Crystal record: BiSeI (P63mc)

This crystal was modelled from BiSeBr (P63mc) by replacing Br by I.

VASP relaxed the cell in HSE06+D3, with PBE PAW potentials (Se, I_GW, Bi_d), a 450 eV cutoff, Gaussian smearing of 0.02 eV, 25% exact exchange screened at 0.2 1/Å, and energies, forces and stresses corrected to twice the k-points along each axis by r2SCAN's change. A copy was also relaxed with r2SCAN+D3(BJ) (our DFT code) and the machine-learned potential PET-OMAD-S+D3(BJ).

Computing times, on virtual CPUs of a shared AMD EPYC server
Method | k-points | One run
HSE06+D3 (VASP) | 3×3×1 | not given
r2SCAN+D3(BJ) (our DFT code) | 8×8×2 | 40 s on 1 CPU
r2SCAN+D4 (VASP) | 8×8×2 | not given
SCAN+rVV10 (VASP) | 8×8×2 | not given
DD-RSH-CAM (VASP) | 4×4×1 | not given
PET-OMAD-S+D3(BJ) | n/a | under 1 s on 1 CPU
One run is the wall time to compute the 6-atom cell from scratch, at fixed geometry with those k-points, plus any analysis of its bands, orbitals and charges, which differs between methods. One run of DD-RSH-CAM (VASP) leaves out the run for its permittivity. Semilocal runs correct the energies, forces and stresses of HSE06+D3 (VASP) for a coarse k-mesh, and a single run's time leaves them out.

Spin-orbit coupling is left out of the properties listed below, though the crystal holds Bi and I. The formation energy's elemental references include the I2 molecule. HSE06+D3 (VASP): In tests on layered crystals, this functional mostly had a layer's own lattice within 1%, but put the layers 2 to 3% too far apart. The HSE06+D3 k-mesh is coarse, which can put its gap about 0.1 eV off.

Hexagonal, P63mc (No. 186), with a = 4.213 Å, c = 13.780 Å
Se 2b (1/3, 2/3, 0.3858)
I 2a (0, 0, 0.1471)
Bi 2b (2/3, 1/3, 0.4928)

Bi has 3 I at 3.23 and 3 Se at 2.84 Å.

Property | Method and value
Band gap (eV) | HSE06+D3 gives 2.14, r2SCAN+D3(BJ) gives 1.81
Formation energy (eV/atom) | r2SCAN+D3(BJ) gives −0.606, PET-OMAD-S+D3(BJ) gives −0.587
Volume per atom (Å³) | HSE06+D3 gives 35.29, r2SCAN+D3(BJ) gives 34.85, PET-OMAD-S+D3(BJ) gives 31.19
Bulk modulus (GPa) | PET-OMAD-S+D3(BJ) gives 29
Harmonic-mean electron mass (m_e) | r2SCAN+D3(BJ) gives 0.795
Harmonic-mean hole mass (m_e) | r2SCAN+D3(BJ) gives 1.16

In HSE06+D3 the gap is indirect. SCAN+rVV10 in the program VASP disagrees on the harmonic-mean electron mass, giving 1.093 m_e.

A sample of this composition has been made, with a cell that fits Pnma (Rovira et al., 2025).

At 0 K, HSE06+D3 finds no imaginary vibration at the zone centre.